Crystal record: CdCuAs (I41md)

CdCuAs was built from CaCuAs (I41md) by replacing Ca by Cd.

Method
Structure relaxed by r2SCAN in the program VASP. Relaxed separately: PBEsol (VASP) and the machine-learned potential MACE-MPA-0.

Computing times, on virtual CPUs of a shared AMD EPYC server
Method | k-points | One run
r2SCAN (VASP) | 9×9×9 | 2.6 min on 6 CPUs
PBEsol (VASP) | 9×9×9 | 3 min on 1 CPU
r2SCAN-L (VASP) | 9×9×9 | 3.6 min on 4 CPUs
HSE06 (VASP) | 5×5×5 | 18 min on 16 CPUs
MACE-MPA-0 | n/a | under 1 s on 1 CPU
One run is the wall time to compute the 6-atom cell from scratch, at fixed geometry with those k-points, plus any analysis of its bands, orbitals and charges, which differs between methods.

A machine-learned potential finds that this structure, once disturbed, distorts and gains at least 65 meV per atom. The density of states is a broadened average over interpolated bands, and can be 20% or more from the value at the Fermi level itself.

Properties
Formation energy (eV/atom): r2SCAN gives 0.073, PBEsol gives 0.126, MACE-MPA-0 gives 0.092
Volume per atom (Å³): r2SCAN gives 19.01, PBEsol gives 18.43, MACE-MPA-0 gives 19.55
Density of states at E_F (states/eV per atom): r2SCAN gives 0.29, PBEsol gives 0.35

It has no band gap in r2SCAN, and the states at the Fermi level are mainly As p and Cu d.

Stability
At 0 K, MACE-MPA-0 finds a vibration that is very soft or unstable. In r2SCAN it is unstable against its elements.

Structure
The crystal is tetragonal (I41md). Its primitive cell in POSCAR format:
CdCuAs
1.0
-3.9623 0 0
0 3.9623 0
1.9812 -1.9812 -7.2633
Cd Cu As
2 2 2
Direct
0.9919 0.9919 0.9839
0.7419 0.2419 0.4839
0.5837 0.5837 0.1675
0.3337 0.8337 0.6675
0.4235 0.4235 0.847
0.1735 0.6735 0.347